Relaxed structures: Ca6MgGa

In Ca6MgGa, one Ga atom in 4 was replaced by Li, Al or Zn. All runs used one cell of 32 atoms, in which the atoms and the lattice relaxed.

Ca6MgGa (C2/m), relaxed in PBEsol:
{"group": "C2/m", "cell": {"a": 7.561, "b": 7.565, "c": 10.056, "beta": 111.93}, "sites": [["Ca", "4i", 0.2487, 0, 0.4975], ["Ca", "8j", 0.1517, 0.25, 0.8031], ["Ga", "2b", 0, 0.5, 0], ["Mg", "2a", 0, 0, 0]]}

Ca6MgGa (C2/m), relaxed in r2SCAN:
{"group": "C2/m", "cell": {"a": 7.664, "b": 7.668, "c": 10.242, "beta": 111.87}, "sites": [["Ca", "4i", 0.2481, 0, 0.4964], ["Ca", "8j", 0.1527, 0.25, 0.8052], ["Ga", "2b", 0, 0.5, 0], ["Mg", "2a", 0, 0, 0]]}

Ca6MgGa (C2/m), relaxed in HSE06:
{"group": "C2/m", "cell": {"a": 7.729, "b": 7.73, "c": 10.232, "beta": 112.03}, "sites": [["Ca", "4i", 0.248, 0, 0.4961], ["Ca", "8j", 0.1522, 0.25, 0.8041], ["Ga", "2b", 0, 0.5, 0], ["Mg", "2a", 0, 0, 0]]}

Ca6MgGa (C2/m), relaxed in HSE12s:
{"group": "C2/m", "cell": {"a": 7.762, "b": 7.76, "c": 10.272, "beta": 112.06}, "sites": [["Ca", "4i", 0.248, 0, 0.4962], ["Ca", "8j", 0.1522, 0.25, 0.8041], ["Ga", "2b", 0, 0.5, 0], ["Mg", "2a", 0, 0, 0]]}

Li substituting for Ga in Ca6MgGa (C2/m), 1 in 4, relaxed in PBEsol:
{"group": "C2/m", "cell": {"a": 15.254, "b": 15.263, "c": 10.083, "beta": 112.28}, "sites": [["Ca", "4i", 0.1246, 0.5, 0.5013], ["Ca", "4i", 0.1251, 0, 0.4977], ["Ca", "8j", 0.0757, 0.3763, 0.8058], ["Ca", "8j", 0.0805, 0.1314, 0.7952], ["Ca", "8j", 0.1234, 0.2507, 0.4937], ["Ca", "8j", 0.1731, 0.3761, 0.1962], ["Ca", "8j", 0.1826, 0.1311, 0.2029], ["Ga", "2b", 0, 0.5, 0], ["Ga", "4e", 0.25, 0.25, 0], ["Li", "2a", 0, 0, 0], ["Mg", "4g", 0, 0.2463, 0], ["Mg", "4i", 0.2456, 0, 0.9976]]}

Li substituting for Ga in Ca6MgGa (C2/m), 1 in 4, relaxed in r2SCAN:
{"group": "C2/m", "cell": {"a": 15.435, "b": 15.435, "c": 10.315, "beta": 112.01}, "sites": [["Ca", "4i", 0.1246, 0.5, 0.5019], ["Ca", "4i", 0.1254, 0, 0.4985], ["Ca", "8j", 0.0763, 0.3766, 0.8085], ["Ca", "8j", 0.0812, 0.1318, 0.7963], ["Ca", "8j", 0.1231, 0.2509, 0.4925], ["Ca", "8j", 0.1722, 0.3763, 0.1938], ["Ca", "8j", 0.1827, 0.1313, 0.2015], ["Ga", "2b", 0, 0.5, 0], ["Ga", "4e", 0.25, 0.25, 0], ["Li", "2a", 0, 0, 0], ["Mg", "4g", 0, 0.2453, 0], ["Mg", "4i", 0.2446, 0, 0.9972]]}

Li substituting for Ga in Ca6MgGa (C2/m), 1 in 4, relaxed in HSE06:
{"group": "C2/m", "cell": {"a": 15.543, "b": 15.541, "c": 10.341, "beta": 112.15}, "sites": [["Ca", "4i", 0.1247, 0.5, 0.5018], ["Ca", "4i", 0.1255, 0, 0.4995], ["Ca", "8j", 0.0761, 0.3762, 0.8067], ["Ca", "8j", 0.0804, 0.1311, 0.7962], ["Ca", "8j", 0.1233, 0.2507, 0.4931], ["Ca", "8j", 0.1729, 0.376, 0.1954], ["Ca", "8j", 0.182, 0.1306, 0.2017], ["Ga", "2b", 0, 0.5, 0], ["Ga", "4e", 0.25, 0.25, 0], ["Li", "2a", 0, 0, 0], ["Mg", "4g", 0, 0.2459, 0], ["Mg", "4i", 0.2451, 0, 0.997]]}

Li substituting for Ga in Ca6MgGa (C2/m), 1 in 4, relaxed in HSE12s:
{"group": "C2/m", "cell": {"a": 15.604, "b": 15.602, "c": 10.37, "beta": 112.13}, "sites": [["Ca", "4i", 0.1247, 0.5, 0.502], ["Ca", "4i", 0.1254, 0, 0.4991], ["Ca", "8j", 0.076, 0.3762, 0.8064], ["Ca", "8j", 0.0803, 0.1309, 0.7963], ["Ca", "8j", 0.1233, 0.2507, 0.4932], ["Ca", "8j", 0.173, 0.376, 0.1956], ["Ca", "8j", 0.1818, 0.1306, 0.2018], ["Ga", "2b", 0, 0.5, 0], ["Ga", "4e", 0.25, 0.25, 0], ["Li", "2a", 0, 0, 0], ["Mg", "4g", 0, 0.2459, 0], ["Mg", "4i", 0.2452, 0, 0.9974]]}

Al substituting for Ga in Ca6MgGa (C2/m), 1 in 4, relaxed in PBEsol:
{"group": "C2/m", "cell": {"a": 15.149, "b": 15.156, "c": 10.072, "beta": 112.21}, "sites": [["Al", "2a", 0, 0, 0], ["Ca", "4i", 0.1249, 0.5, 0.5019], ["Ca", "4i", 0.1255, 0, 0.4999], ["Ca", "8j", 0.0759, 0.3755, 0.8049], ["Ca", "8j", 0.0765, 0.1265, 0.7998], ["Ca", "8j", 0.1243, 0.2506, 0.4969], ["Ca", "8j", 0.1737, 0.3755, 0.196], ["Ca", "8j", 0.1766, 0.1265, 0.1993], ["Ga", "2b", 0, 0.5, 0], ["Ga", "4e", 0.25, 0.25, 0], ["Mg", "4g", 0, 0.2472, 0], ["Mg", "4i", 0.247, 0, 0.9995]]}

Al substituting for Ga in Ca6MgGa (C2/m), 1 in 4, relaxed in r2SCAN:
{"group": "C2/m", "cell": {"a": 15.356, "b": 15.363, "c": 10.257, "beta": 112.08}, "sites": [["Al", "2a", 0, 0, 0], ["Ca", "4i", 0.1251, 0.5, 0.5031], ["Ca", "4i", 0.1258, 0, 0.5009], ["Ca", "8j", 0.0764, 0.3756, 0.8073], ["Ca", "8j", 0.0773, 0.1267, 0.8018], ["Ca", "8j", 0.124, 0.2506, 0.4957], ["Ca", "8j", 0.173, 0.3756, 0.1937], ["Ca", "8j", 0.1763, 0.1267, 0.1973], ["Ga", "2b", 0, 0.5, 0], ["Ga", "4e", 0.25, 0.25, 0], ["Mg", "4g", 0, 0.2469, 0], ["Mg", "4i", 0.2468, 0, 0.9996]]}

Al substituting for Ga in Ca6MgGa (C2/m), 1 in 4, relaxed in HSE06:
{"group": "C2/m", "cell": {"a": 15.478, "b": 15.481, "c": 10.249, "beta": 112.32}, "sites": [["Al", "2a", 0, 0, 0], ["Ca", "4i", 0.1254, 0.5, 0.5036], ["Ca", "4i", 0.1258, 0, 0.5017], ["Ca", "8j", 0.0761, 0.3754, 0.8056], ["Ca", "8j", 0.0767, 0.1262, 0.8016], ["Ca", "8j", 0.124, 0.2504, 0.4957], ["Ca", "8j", 0.1735, 0.3754, 0.1952], ["Ca", "8j", 0.1758, 0.1262, 0.1976], ["Ga", "2b", 0, 0.5, 0], ["Ga", "4e", 0.25, 0.25, 0], ["Mg", "4g", 0, 0.2477, 0], ["Mg", "4i", 0.2476, 0, 0.9997]]}

Al substituting for Ga in Ca6MgGa (C2/m), 1 in 4, relaxed in HSE12s:
{"group": "C2/m", "cell": {"a": 15.541, "b": 15.54, "c": 10.285, "beta": 112.31}, "sites": [["Al", "2a", 0, 0, 0], ["Ca", "4i", 0.1254, 0.5, 0.5035], ["Ca", "4i", 0.1258, 0, 0.5017], ["Ca", "8j", 0.0761, 0.3754, 0.8055], ["Ca", "8j", 0.0766, 0.1261, 0.8018], ["Ca", "8j", 0.124, 0.2504, 0.4959], ["Ca", "8j", 0.1736, 0.3754, 0.1952], ["Ca", "8j", 0.1757, 0.1261, 0.1975], ["Ga", "2b", 0, 0.5, 0], ["Ga", "4e", 0.25, 0.25, 0], ["Mg", "4g", 0, 0.2478, 0], ["Mg", "4i", 0.2478, 0, 0.9997]]}

Zn substituting for Ga in Ca6MgGa (C2/m), 1 in 4, relaxed in PBEsol:
{"group": "C2/m", "cell": {"a": 15.15, "b": 15.173, "c": 10.054, "beta": 112.28}, "sites": [["Ca", "4i", 0.1256, 0, 0.5032], ["Ca", "4i", 0.1258, 0.5, 0.5022], ["Ca", "8j", 0.0759, 0.3751, 0.8032], ["Ca", "8j", 0.0764, 0.1259, 0.8028], ["Ca", "8j", 0.1242, 0.2497, 0.4969], ["Ca", "8j", 0.1742, 0.375, 0.1967], ["Ca", "8j", 0.1753, 0.1257, 0.1973], ["Ga", "2b", 0, 0.5, 0], ["Ga", "4e", 0.25, 0.25, 0], ["Mg", "4g", 0, 0.2497, 0], ["Mg", "4i", 0.2494, 0, 0.9991], ["Zn", "2a", 0, 0, 0]]}

Zn substituting for Ga in Ca6MgGa (C2/m), 1 in 4, relaxed in r2SCAN:
{"group": "C2/m", "cell": {"a": 15.347, "b": 15.37, "c": 10.254, "beta": 112.1}, "sites": [["Ca", "4i", 0.1258, 0, 0.5037], ["Ca", "4i", 0.1259, 0.5, 0.5032], ["Ca", "8j", 0.0764, 0.3752, 0.8056], ["Ca", "8j", 0.0771, 0.1261, 0.8044], ["Ca", "8j", 0.124, 0.2498, 0.4957], ["Ca", "8j", 0.1736, 0.3751, 0.1946], ["Ca", "8j", 0.175, 0.1258, 0.1955], ["Ga", "2b", 0, 0.5, 0], ["Ga", "4e", 0.25, 0.25, 0], ["Mg", "4g", 0, 0.2492, 0], ["Mg", "4i", 0.249, 0, 0.9991], ["Zn", "2a", 0, 0, 0]]}

Zn substituting for Ga in Ca6MgGa (C2/m), 1 in 4, relaxed in HSE06:
{"group": "C2/m", "cell": {"a": 15.491, "b": 15.516, "c": 10.251, "beta": 112.36}, "sites": [["Ca", "4i", 0.1258, 0, 0.5035], ["Ca", "4i", 0.1259, 0.5, 0.5034], ["Ca", "8j", 0.0761, 0.3752, 0.8046], ["Ca", "8j", 0.077, 0.1264, 0.8029], ["Ca", "8j", 0.1239, 0.2499, 0.4955], ["Ca", "8j", 0.1738, 0.3752, 0.1958], ["Ca", "8j", 0.1757, 0.1261, 0.1969], ["Ga", "2b", 0, 0.5, 0], ["Ga", "4e", 0.25, 0.25, 0], ["Mg", "4g", 0, 0.249, 0], ["Mg", "4i", 0.2487, 0, 0.9989], ["Zn", "2a", 0, 0, 0]]}

Zn substituting for Ga in Ca6MgGa (C2/m), 1 in 4, relaxed in HSE12s:
{"group": "C2/m", "cell": {"a": 15.56, "b": 15.578, "c": 10.291, "beta": 112.34}, "sites": [["Ca", "4i", 0.1258, 0.5, 0.5032], ["Ca", "4i", 0.1258, 0, 0.5033], ["Ca", "8j", 0.0761, 0.3752, 0.8045], ["Ca", "8j", 0.0771, 0.1265, 0.8025], ["Ca", "8j", 0.1239, 0.2499, 0.4955], ["Ca", "8j", 0.1738, 0.3752, 0.1959], ["Ca", "8j", 0.1759, 0.1263, 0.1972], ["Ga", "2b", 0, 0.5, 0], ["Ga", "4e", 0.25, 0.25, 0], ["Mg", "4g", 0, 0.2489, 0], ["Mg", "4i", 0.2486, 0, 0.9988], ["Zn", "2a", 0, 0, 0]]}
